Relaxed structures: WSSe

In a sheet of WSSe, every W atom was replaced by Nb, Mo or Sn. Each began in the structure of WSSe, and the atoms and the in-plane lattice relaxed within its symmetry.

A sheet of SnSSe, unstable to distortion according to a learned potential, relaxed in PBE (GPAW):
3
Lattice="3.7001 0 0 -1.85 3.2044 0 0 0 16.3032" pbc="T T F"
Se 0 2.136 6.486
Sn 1.85 1.068 8.235
S 0 2.136 9.822

A sheet of SnSSe, held on the lattice of WSSe, relaxed in PBE (GPAW):
3
Lattice="3.2513 0 0 -1.6257 2.8157 0 0 0 16.2615" pbc="T T F"
Se 0 1.877 6.164
Sn 1.626 0.939 8.317
S 0 1.877 10.001
